Relaxed structures: GeSi2

Films of GeSi2 with (010) faces were cut to different thicknesses. Hydrogen caps every broken bond. Indices refer to the conventional cell of the ordered crystal (Imm2). On the cubic axes of the simpler crystal in which Si and Ge aren't told apart, (010) is of the type {110}. The in-plane lattice was held at the bulk's, and all atoms relaxed.

GeSi2 (Imm2), relaxed in PBE (GPAW):
{"group": "Imm2", "cell": {"a": 3.937, "b": 11.803, "c": 5.562}, "sites": [["Ge", "4d", 0, 0.1662, 0.7501], ["Si", "2a", 0, 0, 0.4918], ["Si", "2b", 0, 0.5, 0.75], ["Si", "4d", 0, 0.3362, 0.504]]}

The (010) surface of GeSi2 (Imm2), 5.9 Å film, hydrogen-capped, relaxed in PBE (GPAW):
10
Lattice="3.9371 0 0 0 5.5625 0 0 0 19.5" pbc="T T F"
H 1.969 0.525 6.52
H 0 3.645 6.608
Ge 1.969 1.398 7.82
Si 0 2.779 7.84
Si 0 4.165 9.75
Si 1.969 5.507 9.75
Ge 1.969 1.398 11.68
Si 0 2.779 11.66
H 0 3.645 12.892
H 1.969 0.525 12.98

The (010) surface of GeSi2 (Imm2), 11.8 Å film, hydrogen-capped, relaxed in PBE (GPAW):
16
Lattice="3.9371 0 0 0 5.5625 0 0 0 25.4018" pbc="T T F"
H 1.969 0.53 6.519
H 0 3.648 6.61
Ge 1.969 1.402 7.821
Si 0 2.782 7.843
Si 0 4.167 9.757
Si 1.969 5.511 9.753
Ge 1.969 1.385 11.712
Si 0 2.797 11.686
Si 1.969 0.016 13.715
Ge 0 4.166 13.69
Si 1.969 1.386 15.645
Si 0 2.729 15.648
Si 1.969 0.001 17.558
Ge 0 4.183 17.58
H 1.969 0.866 18.792
H 0 3.312 18.882

The (010) surface of GeSi2 (Imm2), 17.7 Å film, hydrogen-capped, relaxed in PBE (GPAW):
22
Lattice="3.9371 0 0 0 5.5625 0 0 0 31.3036" pbc="T T F"
H 1.969 0.531 6.519
H 0 3.649 6.609
Ge 1.969 1.404 7.821
Si 0 2.784 7.843
Si 0 4.169 9.756
Si 1.969 5.512 9.753
Ge 1.969 1.386 11.713
Si 0 2.799 11.686
Si 1.969 0.018 13.718
Ge 0 4.168 13.691
Si 1.969 1.387 15.652
Si 0 2.732 15.652
Si 1.969 0.018 17.585
Ge 0 4.168 17.612
Ge 1.969 1.386 19.591
Si 0 2.799 19.617
Si 0 4.169 21.547
Si 1.969 5.512 21.55
Ge 1.969 1.404 23.483
Si 0 2.784 23.461
H 0 3.649 24.695
H 1.969 0.531 24.784
